Relaxed structures: CaNb23Au8

A second Ca atom was put on Nb sites at different distances from the first, in Ca-doped Nb3Au. All runs used one cell of 32 atoms, in which the atoms and the lattice relaxed.

CaNb23Au8 (I-4m2), relaxed in r2SCAN:
{"group": "I-4m2", "cell": {"a": 10.472, "c": 10.495}, "sites": [["Au", "8i", 0, 0.2512, 0.3793], ["Au", "8i", 0, 0.2515, 0.8771], ["Ca", "2a", 0, 0, 0], ["Nb", "2b", 0, 0, 0.5], ["Nb", "2c", 0, 0.5, 0.25], ["Nb", "2d", 0, 0.5, 0.75], ["Nb", "4e", 0, 0, 0.2644], ["Nb", "4f", 0, 0.5, 0.5023], ["Nb", "16j", 0.1247, 0.2495, 0.6275], ["Nb", "16j", 0.1256, 0.2541, 0.1298]]}

CaNb23Au8 (I-4m2), relaxed in PBEsol:
{"group": "I-4m2", "cell": {"a": 10.389, "c": 10.399}, "sites": [["Au", "8i", 0, 0.2513, 0.3785], ["Au", "8i", 0, 0.2517, 0.8764], ["Ca", "2a", 0, 0, 0], ["Nb", "2b", 0, 0, 0.5], ["Nb", "2c", 0, 0.5, 0.25], ["Nb", "2d", 0, 0.5, 0.75], ["Nb", "4e", 0, 0, 0.263], ["Nb", "4f", 0, 0.5, 0.502], ["Nb", "16j", 0.1249, 0.2493, 0.6269], ["Nb", "16j", 0.1255, 0.2536, 0.1293]]}

CaNb11Au4 (Immm), close pair, relaxed in r2SCAN:
{"group": "Immm", "cell": {"a": 10.495, "b": 10.532, "c": 10.541}, "sites": [["Au", "4i", 0, 0, 0.252], ["Au", "4j", 0, 0.5, 0.2524], ["Au", "8n", 0.2487, 0.2505, 0.5], ["Ca", "4e", 0.1277, 0, 0], ["Nb", "4e", 0.1138, 0.5, 0.5], ["Nb", "4f", 0.1232, 0, 0.5], ["Nb", "4f", 0.1264, 0.5, 0], ["Nb", "8l", 0, 0.2485, 0.3762], ["Nb", "8l", 0, 0.2622, 0.1284], ["Nb", "16o", 0.2482, 0.3738, 0.2449]]}

CaNb11Au4 (Immm), close pair, relaxed in PBEsol:
{"group": "Immm", "cell": {"a": 10.4, "b": 10.447, "c": 10.451}, "sites": [["Au", "4i", 0, 0, 0.2484], ["Au", "4j", 0, 0.5, 0.2472], ["Au", "8n", 0.2488, 0.2501, 0], ["Ca", "4e", 0.127, 0.5, 0.5], ["Nb", "4e", 0.1148, 0, 0], ["Nb", "4f", 0.1236, 0.5, 0], ["Nb", "4f", 0.1263, 0, 0.5], ["Nb", "8l", 0, 0.239, 0.3721], ["Nb", "8l", 0, 0.2507, 0.1242], ["Nb", "16o", 0.2478, 0.126, 0.2544]]}

CaNb11Au4 (C2), middle pair, relaxed in r2SCAN:
{"group": "C2", "cell": {"a": 10.492, "b": 14.9, "c": 9.121, "beta": 125.04}, "sites": [["Au", "4c", 0.003, 0.9995, 0.7574], ["Au", "4c", 0.0071, 0.5002, 0.7598], ["Au", "4c", 0.2425, 0.248, 0.2432], ["Au", "4c", 0.2447, 0.2511, 0.7401], ["Ca", "4c", 0.0624, 0.8112, 0.3782], ["Nb", "2a", 0, 0.3743, 0], ["Nb", "2a", 0, 0.8754, 0], ["Nb", "2b", 0, 0.124, 0.5], ["Nb", "2b", 0, 0.6143, 0.5], ["Nb", "4c", 0.0555, 0.3141, 0.3659], ["Nb", "4c", 0.0656, 0.1866, 0.874], ["Nb", "4c", 0.0708, 0.683, 0.8951], ["Nb", "4c", 0.1813, 0.4401, 0.6197], ["Nb", "4c", 0.1871, 0.0646, 0.1253], ["Nb", "4c", 0.189, 0.5639, 0.1283], ["Nb", "4c", 0.1962, 0.9499, 0.6295], ["Nb", "4c", 0.2476, 0.3735, 0.9952], ["Nb", "4c", 0.2489, 0.1201, 0.4981]]}

CaNb11Au4 (C2), middle pair, relaxed in PBEsol:
{"group": "C2", "cell": {"a": 10.413, "b": 14.771, "c": 9.036, "beta": 125.09}, "sites": [["Au", "4c", 0.0026, 0.9997, 0.7561], ["Au", "4c", 0.0064, 0.5005, 0.7582], ["Au", "4c", 0.2419, 0.2479, 0.2424], ["Au", "4c", 0.2452, 0.2509, 0.7409], ["Ca", "4c", 0.062, 0.8113, 0.3782], ["Nb", "2a", 0, 0.3751, 0], ["Nb", "2a", 0, 0.8753, 0], ["Nb", "2b", 0, 0.1241, 0.5], ["Nb", "2b", 0, 0.6153, 0.5], ["Nb", "4c", 0.0559, 0.3143, 0.3661], ["Nb", "4c", 0.0655, 0.1866, 0.8733], ["Nb", "4c", 0.0694, 0.6836, 0.8929], ["Nb", "4c", 0.1823, 0.4398, 0.6205], ["Nb", "4c", 0.1869, 0.0641, 0.1252], ["Nb", "4c", 0.1886, 0.5636, 0.1275], ["Nb", "4c", 0.1964, 0.9487, 0.6302], ["Nb", "4c", 0.2476, 0.3737, 0.9951], ["Nb", "4c", 0.2493, 0.1203, 0.4986]]}

CaNb11Au4 (Cc), far pair, relaxed in r2SCAN:
{"group": "Cc", "cell": {"a": 10.511, "b": 14.938, "c": 9.096, "beta": 125.27}, "sites": [["Au", "4a", 0.0019, 0.0056, 0.0015], ["Au", "4a", 0.2478, 0.2478, 0.0007], ["Au", "4a", 0.25, 0.2523, 0.4989], ["Au", "4a", 0.4994, 0.0013, 0.9995], ["Ca", "4a", 0.0616, 0.3119, 0.6255], ["Nb", "4a", 0.0628, 0.1895, 0.1262], ["Nb", "4a", 0.1881, 0.0631, 0.3767], ["Nb", "4a", 0.1975, 0.4448, 0.8911], ["Nb", "4a", 0.2458, 0.1202, 0.742], ["Nb", "4a", 0.2486, 0.3748, 0.247], ["Nb", "4a", 0.3106, 0.0616, 0.1277], ["Nb", "4a", 0.317, 0.439, 0.6294], ["Nb", "4a", 0.4345, 0.1857, 0.3799], ["Nb", "4a", 0.4418, 0.3229, 0.8696], ["Nb", "4a", 0.4961, 0.1238, 0.739], ["Nb", "4a", 0.4965, 0.379, 0.2452]]}

CaNb11Au4 (Cc), far pair, relaxed in PBEsol:
{"group": "Cc", "cell": {"a": 10.428, "b": 14.796, "c": 9.021, "beta": 125.25}, "sites": [["Au", "4a", 0.0019, 0.0049, 0.0013], ["Au", "4a", 0.2478, 0.2482, 0.0009], ["Au", "4a", 0.2504, 0.2517, 0.499], ["Au", "4a", 0.4993, 0.0006, 0.9994], ["Ca", "4a", 0.0616, 0.3121, 0.6253], ["Nb", "4a", 0.0624, 0.1893, 0.1259], ["Nb", "4a", 0.1879, 0.063, 0.3762], ["Nb", "4a", 0.1968, 0.4442, 0.8895], ["Nb", "4a", 0.2462, 0.1206, 0.7427], ["Nb", "4a", 0.249, 0.3751, 0.2478], ["Nb", "4a", 0.3106, 0.0615, 0.1276], ["Nb", "4a", 0.3166, 0.439, 0.6288], ["Nb", "4a", 0.4349, 0.186, 0.3796], ["Nb", "4a", 0.4415, 0.3219, 0.8702], ["Nb", "4a", 0.4964, 0.124, 0.7406], ["Nb", "4a", 0.4969, 0.3788, 0.2453]]}
